Orthorhombic FeCo5Pt4 from first principles

FeCo5Pt4 was derived from FeCo5Ni4 (Amm2; itself made from Co by substitution) by replacing Ni by Pt.

PBEsol: plane-wave DFT, gave the structure
PET-OMat-S: machine-learned potential, relaxed for itself
r2SCAN: meta-GGA DFT, at the PBEsol geometry

Computing times, on virtual CPUs of a shared AMD EPYC server
Method | k-points | One run
PBEsol | 13×8×13 | 2.1 min on 6 CPUs
r2SCAN | 13×8×13 | 5.5 min on 4 CPUs
PET-OMat-S | n/a | under 1 s on 1 CPU
PBEsol+DMFT (w2dynamics) | 14×8×14 | not given
One run is the wall time to compute the 10-atom cell from scratch, at fixed geometry with those k-points, plus any analysis of its bands, orbitals and charges, which differs between methods. DMFT's k-points and times are for primitive cells, which can have fewer atoms, and one run covers its bands and all the iterations of its loop.

The density of states is a broadened average over interpolated bands, and can be 20% or more from the value at the Fermi level itself. The spins were started parallel, and another order may lie lower.

Orthorhombic, Amm2 (No. 38), with a = 4.240 Å, b = 2.663 Å, c = 22.417 Å
Fe 2a (0, 0, 0.7344)
Co 2b (1/2, 0, 0.4662), 2a (0, 0, 0.3255), 2b (1/2, 0, 0.2603), 2a (0, 0, 0.1422), 2b (1/2, 0, 0.6722)
Pt 2a (0, 0, 0.9299), 2b (1/2, 0, 0.8581), 2a (0, 0, 0.5364), 2b (1/2, 0, 0.0748)

Property | PBEsol | PET-OMat-S | r2SCAN
Formation energy (eV/atom) | 0.022 | −0.007 | n/a
Spin moment per atom (μB) | 1.29 | n/a | 1.42
Volume per atom (Å³) | 12.66 | 13.16 | n/a
Bulk modulus (GPa) | n/a | 199 | n/a
Density of states at E_F (states/eV per atom) | 1.09 | n/a | 0.84

It has no band gap in PBEsol, and the states at the Fermi level are mainly Co d and Pt d. Dynamical mean-field theory (PBEsol+DMFT in w2dynamics; U = 7.3 eV and J = 0.88 eV on Co d; U = 6.6 eV and J = 0.82 eV on Fe d) describes the paramagnet at 600 K. Such results depend on U and J. The paramagnet is a metal whose carriers scatter off the localised d electrons of Fe, so no mass enhancement is given. It has unscreened d moments of up to 2.3 μB.

At 0 K, PET-OMat-S finds no imaginary vibration at the zone centre. In PBEsol it is unstable against its elements.